Relaxed structures: RbKBaSrI6

In RbKBaSrI6, every I atom was replaced by Cl or Br. Each began in the structure of RbKBaSrI6, and the atoms and the lattice relaxed within its symmetry.

RbKBaSrI6 (R3), relaxed in WC (GPAW):
{"group": "R3", "cell": {"a": 8.8, "c": 22.4}, "sites": [["Ba", "3a", 0, 0, 0.7971], ["I", "9b", 0.0111, 0.383, 0.5592], ["I", "9b", 0.0321, 0.6285, 0.0572], ["K", "3a", 0, 0, 0.5047], ["Rb", "3a", 0, 0, 0.0081], ["Sr", "3a", 0, 0, 0.2967]]}

RbKBaSrI6 (R3), relaxed in MS-PBEl (VASP):
{"group": "R3", "cell": {"a": 9.045, "c": 23.438}, "sites": [["Ba", "3a", 0, 0, 0.2006], ["I", "9b", 0.0506, 0.3396, 0.7748], ["I", "9b", 0.0721, 0.7134, 0.2767], ["K", "3a", 0, 0, 0.4963], ["Rb", "3a", 0, 0, 0.9915], ["Sr", "3a", 0, 0, 0.7014]]}

RbKBaSrI6 (R3), relaxed in LDA (SIESTA) (doubtful: it relaxed to a cell whose proportions differ from the given one's by over 8%):
{"group": "R3", "cell": {"a": 8.755, "c": 19.69}, "sites": [["Ba", "3a", 0, 0, 0.7819], ["I", "9b", 0.0186, 0.7355, 0.3929], ["I", "9b", 0.0249, 0.3843, 0.558], ["K", "3a", 0, 0, 0.5175], ["Rb", "3a", 0, 0, 0.018], ["Sr", "3a", 0, 0, 0.2856]]}

RbKBaSrCl6 (R3), relaxed in PBEsol (our DFT code):
{"group": "R3", "cell": {"a": 7.806, "c": 19.837}, "sites": [["Ba", "3a", 0, 0, 0.205], ["Cl", "9b", 0.0533, 0.3454, 0.7746], ["Cl", "9b", 0.0775, 0.708, 0.2766], ["K", "3a", 0, 0, 0.4927], ["Rb", "3a", 0, 0, 0.9879], ["Sr", "3a", 0, 0, 0.7051]]}

RbKBaSrCl6 (R3), relaxed in WC (GPAW):
{"group": "R3", "cell": {"a": 7.818, "c": 19.86}, "sites": [["Ba", "3a", 0, 0, 0.7947], ["Cl", "9b", 0.0124, 0.3861, 0.559], ["Cl", "9b", 0.0375, 0.627, 0.0568], ["K", "3a", 0, 0, 0.5071], ["Rb", "3a", 0, 0, 0.0117], ["Sr", "3a", 0, 0, 0.2948]]}

RbKBaSrCl6 (R3), relaxed in MS-PBEl (VASP):
{"group": "R3", "cell": {"a": 8.033, "c": 20.574}, "sites": [["Ba", "3a", 0, 0, 0.2035], ["Cl", "9b", 0.0554, 0.341, 0.7754], ["Cl", "9b", 0.0801, 0.716, 0.2773], ["K", "3a", 0, 0, 0.4924], ["Rb", "3a", 0, 0, 0.9862], ["Sr", "3a", 0, 0, 0.7039]]}

RbKBaSrCl6 (R3), relaxed in LDA (SIESTA):
{"group": "R3", "cell": {"a": 7.719, "c": 18.152}, "sites": [["Ba", "3a", 0, 0, 0.7851], ["Cl", "9b", 0.0229, 0.3841, 0.5589], ["Cl", "9b", 0.0233, 0.7406, 0.3919], ["K", "3a", 0, 0, 0.514], ["Rb", "3a", 0, 0, 0.0166], ["Sr", "3a", 0, 0, 0.2875]]}

RbKBaSrBr6 (R3), relaxed in PBEsol (our DFT code):
{"group": "R3", "cell": {"a": 8.193, "c": 20.83}, "sites": [["Ba", "3a", 0, 0, 0.7958], ["Br", "9b", 0.0119, 0.3852, 0.5589], ["Br", "9b", 0.0342, 0.6263, 0.0569], ["K", "3a", 0, 0, 0.5064], ["Rb", "3a", 0, 0, 0.0107], ["Sr", "3a", 0, 0, 0.2954]]}

RbKBaSrBr6 (R3), relaxed in WC (GPAW):
{"group": "R3", "cell": {"a": 8.217, "c": 20.918}, "sites": [["Ba", "3a", 0, 0, 0.7957], ["Br", "9b", 0.0122, 0.3855, 0.5591], ["Br", "9b", 0.0353, 0.6272, 0.057], ["K", "3a", 0, 0, 0.5061], ["Rb", "3a", 0, 0, 0.0103], ["Sr", "3a", 0, 0, 0.2955]]}

RbKBaSrBr6 (R3), relaxed in MS-PBEl (VASP):
{"group": "R3", "cell": {"a": 8.438, "c": 21.705}, "sites": [["Ba", "3a", 0, 0, 0.2025], ["Br", "9b", 0.0539, 0.3408, 0.7751], ["Br", "9b", 0.0771, 0.7151, 0.2771], ["K", "3a", 0, 0, 0.4938], ["Rb", "3a", 0, 0, 0.9882], ["Sr", "3a", 0, 0, 0.7031]]}

RbKBaSrBr6 (R3), relaxed in LDA (SIESTA) (doubtful: it relaxed to a cell whose proportions differ from the given one's by over 8%):
{"group": "R3", "cell": {"a": 8.134, "c": 18.708}, "sites": [["Ba", "3a", 0, 0, 0.783], ["Br", "9b", 0.0206, 0.7386, 0.3926], ["Br", "9b", 0.0244, 0.385, 0.5584], ["K", "3a", 0, 0, 0.5161], ["Rb", "3a", 0, 0, 0.0176], ["Sr", "3a", 0, 0, 0.2862]]}

RbKBaSrBr6 (R3), held on the lattice of RbKBaSrI6, relaxed in r2SCAN (our DFT code):
{"group": "R3", "cell": {"a": 8.876, "c": 22.815}, "sites": [["Ba", "3a", 0, 0, 0.8006], ["Br", "9b", 0.0085, 0.433, 0.5611], ["Br", "9b", 0.0284, 0.5892, 0.0579], ["K", "3a", 0, 0, 0.4937], ["Rb", "3a", 0, 0, 0.0046], ["Sr", "3a", 0, 0, 0.3]]}

RbKBaSrBr6 (R3), held on the lattice of RbKBaSrI6, relaxed in PBEsol (our DFT code):
{"group": "R3", "cell": {"a": 8.771, "c": 22.327}, "sites": [["Ba", "3a", 0, 0, 0.1998], ["Br", "9b", 0.1025, 0.3434, 0.7723], ["Br", "9b", 0.1069, 0.7449, 0.2753], ["K", "3a", 0, 0, 0.5059], ["Rb", "3a", 0, 0, 0.9956], ["Sr", "3a", 0, 0, 0.7002]]}

RbKBaSrBr6 (R3), held on the lattice of RbKBaSrI6, relaxed in WC (GPAW):
{"group": "R3", "cell": {"a": 8.8, "c": 22.401}, "sites": [["Ba", "3a", 0, 0, 0.1997], ["Br", "9b", 0.1051, 0.3435, 0.7719], ["Br", "9b", 0.1097, 0.7472, 0.2753], ["K", "3a", 0, 0, 0.5066], ["Rb", "3a", 0, 0, 0.9963], ["Sr", "3a", 0, 0, 0.7]]}

RbKBaSrBr6 (R3), held on the lattice of RbKBaSrI6, relaxed in MS-PBEl (VASP):
{"group": "R3", "cell": {"a": 9.045, "c": 23.434}, "sites": [["Ba", "3a", 0, 0, 0.1987], ["Br", "9b", 0.1092, 0.3404, 0.772], ["Br", "9b", 0.1146, 0.7563, 0.275], ["K", "3a", 0, 0, 0.5084], ["Rb", "3a", 0, 0, 0.9964], ["Sr", "3a", 0, 0, 0.7]]}

RbKBaSrBr6 (R3), held on the lattice of RbKBaSrI6, relaxed in LDA (SIESTA) (doubtful: it relaxed to a cell whose proportions differ from the given one's by over 8%):
{"group": "R3", "cell": {"a": 8.754, "c": 19.694}, "sites": [["Ba", "3a", 0, 0, 0.7922], ["Br", "9b", 0.0131, 0.406, 0.5571], ["Br", "9b", 0.0383, 0.6187, 0.0574], ["K", "3a", 0, 0, 0.508], ["Rb", "3a", 0, 0, 0.0189], ["Sr", "3a", 0, 0, 0.2931]]}
